Relaxed structures: Zr2CoNi

Films of Zr2CoNi were cut with (010) or (100) faces. Each has the bulk's composition, and bare surfaces. Indices refer to the conventional cell of the ordered crystal (P21/m). The in-plane lattice was held at the bulk's, and all atoms relaxed.

Zr2CoNi (P21/m), relaxed in PBEsol:
{"group": "P2_1/m", "cell": {"a": 5.141, "b": 4.016, "c": 6.473, "beta": 108.14}, "sites": [["Co", "2e", 0.3274, 0.25, 0.7102], ["Ni", "2e", 0.3335, 0.25, 0.2064], ["Zr", "2e", 0.2198, 0.75, 0.4334], ["Zr", "2e", 0.2209, 0.75, 0.9281]]}

Zr2CoNi (P21/m), relaxed in r2SCAN+rVV10:
{"group": "P2_1/m", "cell": {"a": 5.2, "b": 4.026, "c": 6.458, "beta": 107.73}, "sites": [["Co", "2e", 0.3255, 0.25, 0.7102], ["Ni", "2e", 0.3336, 0.25, 0.2063], ["Zr", "2e", 0.2212, 0.75, 0.4342], ["Zr", "2e", 0.2219, 0.75, 0.9286]]}

The (010) surface of Zr2CoNi (P21/m), 8.0 Å film, relaxed in r2SCAN:
16
Lattice="6.4847 0.0208 0 -1.6082 4.9637 0 0 0 19.0196" pbc="T T F"
Ni 4.175 3.424 6.55
Zr 2.419 1.233 6.55
Co 0.693 3.344 6.598
Zr 5.696 1.244 6.685
Co 3.967 1.658 8.42
Zr 2.403 3.928 8.415
Ni 0.93 1.671 8.534
Zr -0.755 3.882 8.55
Zr 5.631 1.103 10.47
Ni 3.947 3.313 10.486
Zr 2.473 1.056 10.604
Co 0.91 3.326 10.6
Zr -0.819 3.741 12.335
Co 4.183 1.64 12.421
Ni 0.702 1.56 12.47
Zr 2.457 3.752 12.469

The (010) surface of Zr2CoNi (P21/m), 8.0 Å film, relaxed in PBEsol:
16
Lattice="6.473 0.0137 0 -1.6104 4.8819 0 0 0 19.0196" pbc="T T F"
Zr 2.41 1.195 6.548
Co 0.68 3.291 6.618
Ni 4.174 3.367 6.567
Zr 5.685 1.204 6.704
Co 3.942 1.631 8.425
Zr 2.393 3.87 8.413
Ni 0.944 1.634 8.539
Zr -0.757 3.82 8.568
Zr 5.619 1.075 10.452
Ni 3.918 3.261 10.481
Zr 2.47 1.026 10.606
Co 0.921 3.265 10.594
Zr -0.822 3.691 12.316
Co 4.183 1.605 12.402
Ni 0.689 1.529 12.452
Zr 2.453 3.7 12.472

The (010) surface of Zr2CoNi (P21/m), 8.0 Å film, relaxed in r2SCAN+rVV10:
16
Lattice="6.4577 0.022 0 -1.6005 4.9477 0 0 0 19.0196" pbc="T T F"
Zr 2.411 1.224 6.545
Co 0.69 3.335 6.599
Ni 4.158 3.412 6.551
Zr 5.673 1.234 6.681
Co 3.951 1.653 8.424
Zr 2.394 3.916 8.418
Ni 0.928 1.664 8.533
Zr -0.752 3.869 8.553
Zr 5.609 1.101 10.466
Ni 3.929 3.306 10.487
Zr 2.463 1.054 10.602
Co 0.907 3.316 10.596
Zr -0.816 3.736 12.338
Co 4.167 1.635 12.421
Ni 0.699 1.557 12.469
Zr 2.446 3.745 12.474

The (100) surface of Zr2CoNi (P21/m), 9.8 Å film, relaxed in r2SCAN:
16
Lattice="4.0348 0 0 0 6.4847 0 0 0 20.6253" pbc="T T F"
Zr 3.026 2.454 6.543
Zr 3.026 5.649 6.527
Ni 1.009 0.809 6.975
Co 1.009 4.054 7.045
Co 3.026 0.797 8.646
Ni 3.026 4.063 8.667
Zr 1.009 2.405 9.213
Zr 1.009 5.696 9.186
Zr 3.026 0.832 11.412
Zr 3.026 4.026 11.44
Co 1.009 2.44 11.979
Ni 1.009 5.659 11.958
Co 3.026 5.668 13.58
Ni 3.026 2.429 13.65
Zr 1.009 0.783 14.082
Zr 1.009 4.073 14.099

The (100) surface of Zr2CoNi (P21/m), 9.8 Å film, relaxed in PBEsol:
16
Lattice="4.0158 0 0 0 6.473 0 0 0 20.6253" pbc="T T F"
Zr 3.012 2.45 6.607
Zr 3.012 5.643 6.591
Ni 1.004 0.81 7.024
Co 1.004 4.049 7.111
Co 3.012 0.798 8.669
Ni 3.012 4.057 8.697
Zr 1.004 2.402 9.237
Zr 1.004 5.688 9.21
Zr 3.012 0.829 11.388
Zr 3.012 4.017 11.415
Ni 1.004 5.648 11.928
Co 1.004 2.433 11.957
Co 3.012 5.655 13.515
Ni 3.012 2.422 13.601
Zr 1.004 0.781 14.018
Zr 1.004 4.062 14.035

The (100) surface of Zr2CoNi (P21/m), 9.8 Å film, relaxed in r2SCAN+rVV10:
16
Lattice="4.0261 0 0 0 6.4577 0 0 0 20.6253" pbc="T T F"
Zr 3.02 2.445 6.545
Zr 3.02 5.627 6.528
Ni 1.007 0.806 6.984
Co 1.007 4.038 7.049
Co 3.02 0.794 8.653
Ni 3.02 4.047 8.672
Zr 1.007 2.397 9.217
Zr 1.007 5.672 9.191
Zr 3.02 0.827 11.408
Zr 3.02 4.01 11.434
Co 1.007 2.43 11.973
Ni 1.007 5.635 11.954
Ni 3.02 2.418 13.642
Co 3.02 5.643 13.577
Zr 1.007 0.779 14.08
Zr 1.007 4.055 14.097
